Monoclinic Na4V2O7 from first principles

The starting structure is that of K4V2O7 (C2/m), with K replaced by Na.

VASP relaxed the atoms and the lattice in PBE+U, with PBE PAW potentials (O, Na_pv, V_pv), a 520 eV cutoff, Gaussian smearing of 0.05 eV, U = 3.25 eV on V d and 5×5×4 k-points along the computed cell's own vectors. r2SCAN was run once at that geometry, with no U, from the same starting spins. The spins are collinear and spin–orbit coupling is left out, so no moment has an orbital part. An atom's moment is the part within a sphere round it, so the atoms' moments needn't add up to the cell's.

Computing times, on virtual CPUs of a shared server
Method | k-points | Work | Runs | Total CPU time
PBE+U (VASP) | 5×5×4 | 1 cell of 13 atoms, relaxed | 5 | 1.7 h
r2SCAN (VASP) | 5×5×4 | 1 cell of 13 atoms, fixed geometry | 1 | 25 min
A total includes any relaxation, mostly from another method's geometry, and further runs for band edges, spin states, other properties or references, whose cells and meshes can differ.

A machine-learned potential finds that the relaxed structure, once disturbed, distorts and gains about 29 meV per atom or more. The PBE+U formation energy is against the pure elements, each relaxed by the same method but with no U on V. It includes the fitted corrections of Wang et al. (2021) that the Materials Project uses: −0.687 eV for each O and −1.700 eV for each V. In a test on known compounds, such values lay typically 0.05 eV per atom from measured enthalpies, and over 0.18 in one case of ten. It doesn't show whether the crystal is stable against other compounds.

Net spin moment of the 13-atom cell: PBE+U gives 0.00 μB, r2SCAN gives 0.01 μB
Formation energy: PBE+U gives −2.300 eV/atom
Volume: PBE+U gives 14.95 Å³ per atom

In PBE+U the state given has no atom with a moment of 0.1 μB or more, and a gap at the computed k-points. Its spins started with sizes of 3 μB on V. The crystal was first relaxed from a start with parallel spins, and two other patterns of signs were then tried at that geometry. Both ended with much the same moments as the first. An order that wasn't tried may lie lower. The relaxation kept the symmetry of the atoms and their starting spins. Any distortions of under 0.02 Å were then averaged out.

The crystal is monoclinic (C2/m). Its 13-atom cell in POSCAR format:
Na4V2O7
1.0
4.9368 -2.9413 0.2215
4.9368 2.9413 0.2215
-1.1529 0 6.6416
O Na V
7 4 2
Direct
0.1998 0.1998 0.8749
0.1401 0.6147 0.6551
0.8002 0.8002 0.1251
0.3853 0.8599 0.3449
0.6147 0.1401 0.6551
0.5 0.5 0
0.8599 0.3853 0.3449
0.3059 0.3059 0.3235
0.6941 0.6941 0.6765
0 0 0.5
0 0 0
0.3578 0.3578 0.7969
0.6422 0.6422 0.2031

Spin moments in μB, in the same order of atoms:
PBE+U: 0.00 0.00 0.00 0.00 0.00 0.00 0.00 0.00 0.00 0.00 0.00 0.00 0.00
r2SCAN: 0.00 0.00 0.00 0.00 0.00 0.00 0.00 0.00 0.00 0.00 0.00 0.00 0.00